Relaxed structures: AgCuS

In AgCuS, one Cu atom in 8 was replaced by Mg or Cd. All runs used one cell of 24 atoms, in which the atoms and the lattice relaxed.

AgCuS (Pnma), relaxed in PBE (VASP):
{"group": "Pnma", "cell": {"a": 8.336, "b": 4.024, "c": 6.64}, "sites": [["Ag", "4c", 0.0124, 0.75, 0.6802], ["Cu", "4c", 0.2385, 0.75, 0.289], ["S", "4c", 0.2305, 0.75, 0.9376]]}

Mg substituting for Cu in AgCuS (Pnma), 1 in 8, relaxed in PBE (VASP):
24
Lattice="-0.0688 3.9889 6.6764 -0.0688 -3.9889 6.6764 8.7338 0 -0.0818" pbc="T T T"
Ag 4.411 0.576 1.175
Ag 8.691 0.694 2.237
S 2.468 0.931 2.693
S 6.438 -0.997 3.861
Ag 8.663 -0.997 4.809
Cu 6.51 1.021 4.939
Cu 2.08 1.004 4.955
Ag 4.413 -0.997 5.288
Ag 4.082 2.992 5.277
S 2.087 -0.997 6.04
S 1.706 2.992 5.976
S 6.696 -2.924 7.252
S 6.696 0.93 7.252
Ag 4.342 1.418 7.852
Cu 6.578 2.992 8.132
Cu 2.042 2.992 8.223
Mg 1.524 -0.997 8.416
Cu 7.081 -0.997 8.43
Ag 8.622 1.301 8.914
S 2.399 1.063 9.369
S 6.02 -0.997 10.593
Ag 8.552 -0.997 10.835
Cu 2.011 0.991 11.631
Cu 6.441 0.974 11.616

Cd substituting for Cu in AgCuS (Pnma), 1 in 8, relaxed in PBE (VASP):
24
Lattice="-0.232 4.0315 6.6673 -0.232 -4.0315 6.6673 8.6772 0 -0.2853" pbc="T T T"
Ag 4.303 0.707 1.101
Ag 8.586 0.561 1.949
S 2.414 0.899 2.698
S 6.255 -1.008 3.682
Cu 6.309 1.036 4.716
Ag -0.167 -1.008 4.833
Cu 2.098 -3.013 4.98
Cu 2.098 0.997 4.98
Ag 4.259 -1.008 5.15
Ag 4.096 3.024 5.28
S 1.671 3.024 5.907
S 1.956 -1.008 6.02
S 6.404 -2.966 7.045
S 6.404 0.951 7.045
Ag 4.071 1.309 7.769
Cu 6.218 3.024 7.918
Cu 6.816 -1.008 8.178
Cu 1.884 3.024 8.18
Cd 1.022 -1.008 8.436
Ag 8.354 1.455 8.616
S 2.182 1.117 9.366
S 5.737 -1.008 10.345
Ag 8.188 -1.008 10.73
Cu 6.077 0.98 11.384
